Computed properties of ZrNi2Ge2 (I4/mmm)

ZrNi2Ge2 was modelled from ZrNi2Si2 (I4/mmm) by replacing Si by Ge.

r2SCAN: meta-GGA DFT (VASP), gave the structure
SevenNet-l3i5: machine-learned potential, relaxed for itself
PBEsol: all-electron DFT (FLEUR), at the r2SCAN geometry

Computing times, on virtual CPUs of a shared Intel Xeon server
Method | k-points | One run
r2SCAN (VASP) | 11×11×11 | not given
r2SCAN (GPAW) | 11×11×11 | 7.1 min on 8 CPUs
PBEsol (FLEUR) | 11×11×11 | not given
revTPSS (VASP) | 11×11×11 | not given
r2SCAN-L (VASP) | 11×11×11 | not given
SevenNet-l3i5 | n/a | under 1 s on 1 CPU
PBEsol+DMFT (w2dynamics) | 14×14×14 | not given
One run is the wall time to compute the 5-atom cell from scratch, at fixed geometry with those k-points, plus any analysis of its bands, orbitals and charges, which differs between methods. DMFT's k-points and times are for primitive cells, which can have fewer atoms, and one run covers its bands and all the iterations of its loop.

The properties listed below are for a state with no moment on Ni. The density of states is a broadened average over interpolated bands, and can be 20% or more from the value at the Fermi level itself.

Property | r2SCAN | SevenNet-l3i5 | PBEsol
Formation energy (eV/atom) | −0.593 | −0.574 | n/a
Volume per atom (Å³) | 14.65 | 15.12 | n/a
Bulk modulus (GPa) | n/a | 152 | n/a
Density of states within 0.4 eV of E_F (states/eV per atom) | 0.61 | n/a | 0.66

It has no band gap in r2SCAN, and the states at the Fermi level are mainly Ni d and Zr d. Dynamical mean-field theory (PBEsol+DMFT in w2dynamics; U = 8.5 eV and J = 0.93 eV on Ni d) describes the paramagnet at 600 K. Such results depend on U and J. The paramagnet is a Fermi liquid. It has a mass enhancement of 1.2 and no large unscreened d moment.

At 0 K, SevenNet-l3i5 finds it unstable, with imaginary vibration in a supercell of 40 atoms (down to 26i cm⁻¹).

{"space_group": "I4/mmm (No. 139)", "abc_angstrom": [3.837, 3.837, 9.949], "angles": [90, 90, 90], "sites": [["Ge", "4e", 0, 0, 0.3784], ["Ni", "4d", 0, 0.5, 0.25], ["Zr", "2a", 0, 0, 0]]}